Relaxed structures: Ba3In2O4S2

One point defect at a time was put into Ba3In2O4S2: O vacancy; S vacancy. The perfect cell has 33 atoms. Its lattice was held, and the atoms relaxed.

Ba3In2O4S2 (I4/mmm), relaxed in r2SCAN:
{"group": "I4/mmm", "cell": {"a": 4.322, "c": 23.708}, "sites": [["Ba", "2a", 0, 0, 0], ["Ba", "4e", 0, 0, 0.1666], ["In", "4e", 0, 0, 0.4091], ["O", "8g", 0, 0.5, 0.0753], ["S", "4e", 0, 0, 0.3045]]}

Ba3In2O4S2 (I4/mmm), relaxed in PBEsol:
{"group": "I4/mmm", "cell": {"a": 4.293, "c": 23.373}, "sites": [["Ba", "2a", 0, 0, 0], ["Ba", "4e", 0, 0, 0.1667], ["In", "4e", 0, 0, 0.4087], ["O", "8g", 0, 0.5, 0.0753], ["S", "4e", 0, 0, 0.3031]]}

Ba3In2O4S2 (I4/mmm), relaxed in r2SCAN+rVV10:
{"group": "I4/mmm", "cell": {"a": 4.308, "c": 23.493}, "sites": [["Ba", "2a", 0, 0, 0], ["Ba", "4e", 0, 0, 0.1666], ["In", "4e", 0, 0, 0.4092], ["O", "8g", 0, 0.5, 0.0753], ["S", "4e", 0, 0, 0.3038]]}

A neutral O vacancy in Ba3In2O4S2 (I4/mmm), 33-atom cell, relaxed in r2SCAN:
32
Lattice="4.322 4.322 0 4.322 -8.6441 0 -2.161 -2.161 -11.8538" pbc="T T T"
O 0.429 -1.626 -10.217
O 4.546 -6.52 -10.127
In 0.018 -4.44 -10.077
O 2.081 -8.608 -10.013
O 2.194 -4.527 -10.021
O 4.208 -2.329 -10.036
In 4.121 -8.47 -9.595
In 4.285 -4.396 -9.647
Ba 2.066 -2.22 -7.965
Ba 1.963 -6.43 -7.822
Ba 6.451 -6.369 -7.703
S 4.146 0.03 -7.438
S 4.323 -8.543 -7.153
S 4.209 -4.357 -7.146
S 2.152 -6.524 -4.638
S 6.513 -6.443 -4.618
S 2.128 -2.201 -4.602
Ba 4.293 -0.039 -3.995
Ba 4.29 -4.335 -3.932
Ba 0.053 0.008 -3.923
In 6.494 -2.203 -2.164
In 2.15 -2.191 -2.072
In 2.209 2.174 -2.134
O 2.188 0.003 -1.884
O 4.364 -6.508 -1.782
O 2.198 -4.387 -1.821
O 4.334 -2.218 -1.81
O 6.531 -4.322 -1.725
O 4.322 2.163 -1.738
Ba 4.366 -0.109 -0.099
Ba 4.308 -4.357 -0.035
Ba 0.117 0.077 -0.048

A neutral O vacancy in Ba3In2O4S2 (I4/mmm), 33-atom cell, relaxed in PBEsol:
32
Lattice="4.293 4.293 0 4.293 -8.586 0 -2.1465 -2.1465 -11.6866" pbc="T T T"
O 4.552 -6.487 -9.99
O 0.358 -1.733 -10.032
O 2.083 -8.523 -9.883
O 2.165 -4.505 -9.872
In -0.012 -4.364 -9.893
O 4.154 -2.3 -9.895
In 4.134 -8.445 -9.472
In 4.258 -4.367 -9.508
Ba 2.068 -2.223 -7.816
Ba 1.963 -6.399 -7.734
Ba 6.43 -6.331 -7.626
S 4.128 0.015 -7.271
S 4.319 -8.49 -7.036
S 4.197 -4.344 -7.022
S 2.135 -6.474 -4.61
S 6.479 -6.387 -4.589
S 2.105 -2.189 -4.563
Ba 4.256 -0.04 -3.954
Ba 4.261 -4.303 -3.88
Ba 0.056 0.025 -3.885
In 2.129 -2.171 -2.051
In 6.446 -2.18 -2.148
In 2.195 2.173 -2.119
O 2.173 0.012 -1.869
O 4.332 -6.456 -1.772
O 2.183 -4.349 -1.787
O 4.299 -2.188 -1.78
O 6.481 -4.283 -1.696
O 4.289 2.156 -1.673
Ba 4.333 -0.105 -0.092
Ba 0.111 0.092 -0.062
Ba 4.269 -4.317 -0.03

A neutral O vacancy in Ba3In2O4S2 (I4/mmm), 33-atom cell, relaxed in r2SCAN+rVV10:
32
Lattice="4.3076 4.3076 0 4.3076 -8.6151 0 -2.1538 -2.1538 -11.7464" pbc="T T T"
O 0.365 -1.696 -10.1
O 4.509 -6.5 -10.047
In 0.002 -4.398 -9.963
O 2.081 -8.585 -9.919
O 2.176 -4.484 -9.933
O 4.208 -2.312 -9.945
In 4.269 -4.377 -9.566
In 4.129 -8.46 -9.527
Ba 2.075 -2.221 -7.862
Ba 1.973 -6.421 -7.767
Ba 6.456 -6.35 -7.67
S 4.149 0.02 -7.331
S 4.333 -8.513 -7.088
S 4.211 -4.356 -7.073
S 2.144 -6.499 -4.613
S 6.492 -6.42 -4.596
S 2.123 -2.19 -4.576
Ba 4.28 -0.034 -3.964
Ba 4.278 -4.32 -3.896
Ba 0.05 0.012 -3.895
In 2.141 -2.179 -2.05
In 6.469 -2.19 -2.143
In 2.198 2.17 -2.117
O 2.179 0.007 -1.861
O 4.344 -6.48 -1.77
O 2.185 -4.365 -1.803
O 4.317 -2.201 -1.788
O 6.502 -4.305 -1.715
O 4.304 2.159 -1.719
Ba 4.349 -0.103 -0.087
Ba 4.287 -4.336 -0.027
Ba 0.109 0.079 -0.049

A neutral S vacancy in Ba3In2O4S2 (I4/mmm), 33-atom cell, spin-polarized, relaxed in r2SCAN:
{"group": "Fmm2", "cell": {"a": 6.112, "b": 18.337, "c": 23.708}, "sites": [["Ba", "4a", 0, 0, 0.0025], ["Ba", "4a", 0, 0, 0.1609], ["Ba", "4a", 0, 0, 0.8401], ["Ba", "8c", 0, 0.1641, 0.5008], ["Ba", "8c", 0, 0.1669, 0.3322], ["Ba", "8c", 0, 0.1694, 0.6637], ["In", "4a", 0, 0, 0.4082], ["In", "4a", 0, 0, 0.6052], ["In", "8c", 0, 0.1664, 0.0892], ["In", "8c", 0, 0.1673, 0.9088], ["O", "8b", 0.25, 0.25, 0.0766], ["O", "8b", 0.25, 0.25, 0.4238], ["O", "16e", 0.2463, 0.0844, 0.0758], ["O", "16e", 0.2491, 0.0828, 0.9233], ["S", "4a", 0, 0, 0.302], ["S", "8c", 0, 0.1644, 0.8031], ["S", "8c", 0, 0.1648, 0.1954]]}

A neutral S vacancy in Ba3In2O4S2 (I4/mmm), 33-atom cell, spin-polarized, relaxed in PBEsol:
{"group": "Fmm2", "cell": {"a": 6.071, "b": 18.214, "c": 23.373}, "sites": [["Ba", "4a", 0, 0, 0.0018], ["Ba", "4a", 0, 0, 0.1615], ["Ba", "4a", 0, 0, 0.8402], ["Ba", "8c", 0, 0.1648, 0.5], ["Ba", "8c", 0, 0.167, 0.332], ["Ba", "8c", 0, 0.1702, 0.6641], ["In", "4a", 0, 0, 0.408], ["In", "4a", 0, 0, 0.6025], ["In", "8c", 0, 0.1663, 0.0892], ["In", "8c", 0, 0.1672, 0.9087], ["O", "8b", 0.25, 0.25, 0.0767], ["O", "8b", 0.25, 0.25, 0.4242], ["O", "16e", 0.2478, 0.0834, 0.0769], ["O", "16e", 0.2488, 0.0826, 0.9239], ["S", "4a", 0, 0, 0.3004], ["S", "8c", 0, 0.1642, 0.8015], ["S", "8c", 0, 0.1648, 0.1963]]}

A neutral S vacancy in Ba3In2O4S2 (I4/mmm), 33-atom cell, spin-polarized, relaxed in r2SCAN+rVV10:
{"group": "Fmm2", "cell": {"a": 6.092, "b": 18.275, "c": 23.493}, "sites": [["Ba", "4a", 0, 0, 0.0023], ["Ba", "4a", 0, 0, 0.1616], ["Ba", "4a", 0, 0, 0.8391], ["Ba", "8c", 0, 0.1642, 0.5008], ["Ba", "8c", 0, 0.1671, 0.3323], ["Ba", "8c", 0, 0.1692, 0.6641], ["In", "4a", 0, 0, 0.4083], ["In", "4a", 0, 0, 0.6053], ["In", "8c", 0, 0.1664, 0.0891], ["In", "8c", 0, 0.1672, 0.909], ["O", "8b", 0.25, 0.25, 0.0764], ["O", "8b", 0.25, 0.25, 0.4237], ["O", "16e", 0.247, 0.0842, 0.0761], ["O", "16e", 0.2492, 0.0828, 0.9233], ["S", "4a", 0, 0, 0.3012], ["S", "8c", 0, 0.1644, 0.8024], ["S", "8c", 0, 0.165, 0.196]]}
